Relaxed structures: Ta3WSi2

In Ta3WSi2, every Ta atom was replaced by Nb or Hf. Each began in the structure of Ta3WSi2, and the atoms and the lattice relaxed within its symmetry.

Ta3WSi2 (C2), relaxed in LAK (VASP):
{"group": "C2", "cell": {"a": 7.976, "b": 6.156, "c": 7.966, "beta": 101.04}, "sites": [["Si", "2a", 0, 0.3741, 0], ["Si", "2b", 0, 0.8714, 0.5], ["Si", "4c", 0.2487, 0.8721, 0.7454], ["Ta", "4c", 0.0438, 0.7068, 0.2107], ["Ta", "4c", 0.0459, 0.2171, 0.7006], ["Ta", "4c", 0.2049, 0.0371, 0.0398], ["W", "4c", 0.2136, 0.5442, 0.5413]]}

Ta3WSi2 (C2), relaxed in AM05 (SIESTA):
{"group": "C2", "cell": {"a": 7.879, "b": 6.071, "c": 7.871, "beta": 100.9}, "sites": [["Si", "2a", 0, 0.3745, 0], ["Si", "2b", 0, 0.8722, 0.5], ["Si", "4c", 0.2495, 0.8726, 0.7469], ["Ta", "4c", 0.044, 0.7096, 0.2093], ["Ta", "4c", 0.0466, 0.2172, 0.7013], ["Ta", "4c", 0.2043, 0.0359, 0.0412], ["W", "4c", 0.2116, 0.5414, 0.5425]]}

Nb3WSi2 (C2), relaxed in LAK (VASP):
{"group": "C2", "cell": {"a": 8.045, "b": 6.187, "c": 8.034, "beta": 100.71}, "sites": [["Nb", "4c", 0.0443, 0.7063, 0.2127], ["Nb", "4c", 0.0446, 0.2171, 0.6997], ["Nb", "4c", 0.205, 0.0368, 0.0416], ["Si", "2a", 0, 0.3742, 0], ["Si", "2b", 0, 0.8716, 0.5], ["Si", "4c", 0.2477, 0.8722, 0.7449], ["W", "4c", 0.2132, 0.5446, 0.5403]]}

Nb3WSi2 (C2), relaxed in AM05 (SIESTA):
{"group": "C2", "cell": {"a": 7.907, "b": 6.073, "c": 7.896, "beta": 100.47}, "sites": [["Nb", "4c", 0.045, 0.2171, 0.7007], ["Nb", "4c", 0.045, 0.71, 0.2099], ["Nb", "4c", 0.2046, 0.0351, 0.0439], ["Si", "2a", 0, 0.374, 0], ["Si", "2b", 0, 0.8732, 0.5], ["Si", "4c", 0.2484, 0.8733, 0.7473], ["W", "4c", 0.2101, 0.5409, 0.5418]]}

Hf3WSi2 (C2), relaxed in LAK (VASP):
{"group": "C2", "cell": {"a": 8.261, "b": 6.385, "c": 8.228, "beta": 102.0}, "sites": [["Hf", "4c", 0.0452, 0.7115, 0.2114], ["Hf", "4c", 0.047, 0.2227, 0.6968], ["Hf", "4c", 0.2018, 0.0311, 0.0437], ["Si", "2a", 0, 0.3732, 0], ["Si", "2b", 0, 0.8695, 0.5], ["Si", "4c", 0.2469, 0.8718, 0.7394], ["W", "4c", 0.2158, 0.5415, 0.5435]]}

Hf3WSi2 (C2), relaxed in AM05 (SIESTA):
{"group": "C2", "cell": {"a": 8.153, "b": 6.291, "c": 8.125, "beta": 101.85}, "sites": [["Hf", "4c", 0.0457, 0.7122, 0.2101], ["Hf", "4c", 0.0474, 0.2237, 0.697], ["Hf", "4c", 0.2028, 0.0304, 0.0454], ["Si", "2a", 0, 0.3725, 0], ["Si", "2b", 0, 0.8698, 0.5], ["Si", "4c", 0.2473, 0.8719, 0.7419], ["W", "4c", 0.2136, 0.5407, 0.5426]]}

Hf3WSi2 (C2), held on the lattice of Ta3WSi2, relaxed in PBE (VASP):
{"group": "C2", "cell": {"a": 7.956, "b": 6.128, "c": 7.947, "beta": 100.86}, "sites": [["Hf", "4c", 0.0461, 0.7129, 0.208], ["Hf", "4c", 0.048, 0.2237, 0.6979], ["Hf", "4c", 0.2027, 0.0296, 0.0462], ["Si", "2a", 0, 0.3718, 0], ["Si", "2b", 0, 0.8704, 0.5], ["Si", "4c", 0.247, 0.8718, 0.7428], ["W", "4c", 0.2121, 0.5409, 0.5423]]}

Hf3WSi2 (C2), held on the lattice of Ta3WSi2, relaxed in LAK (VASP):
{"group": "C2", "cell": {"a": 7.976, "b": 6.157, "c": 7.966, "beta": 101.04}, "sites": [["Hf", "4c", 0.0455, 0.7126, 0.209], ["Hf", "4c", 0.0478, 0.2229, 0.6979], ["Hf", "4c", 0.2022, 0.0301, 0.0454], ["Si", "2a", 0, 0.3725, 0], ["Si", "2b", 0, 0.8701, 0.5], ["Si", "4c", 0.2472, 0.872, 0.7416], ["W", "4c", 0.2132, 0.5411, 0.543]]}

Hf3WSi2 (C2), held on the lattice of Ta3WSi2, relaxed in AM05 (SIESTA):
{"group": "C2", "cell": {"a": 7.879, "b": 6.071, "c": 7.871, "beta": 100.9}, "sites": [["Hf", "4c", 0.0466, 0.7134, 0.2078], ["Hf", "4c", 0.0477, 0.2238, 0.698], ["Hf", "4c", 0.2028, 0.0291, 0.047], ["Si", "2a", 0, 0.3717, 0], ["Si", "2b", 0, 0.871, 0.5], ["Si", "4c", 0.247, 0.8719, 0.7439], ["W", "4c", 0.2111, 0.5406, 0.5419]]}
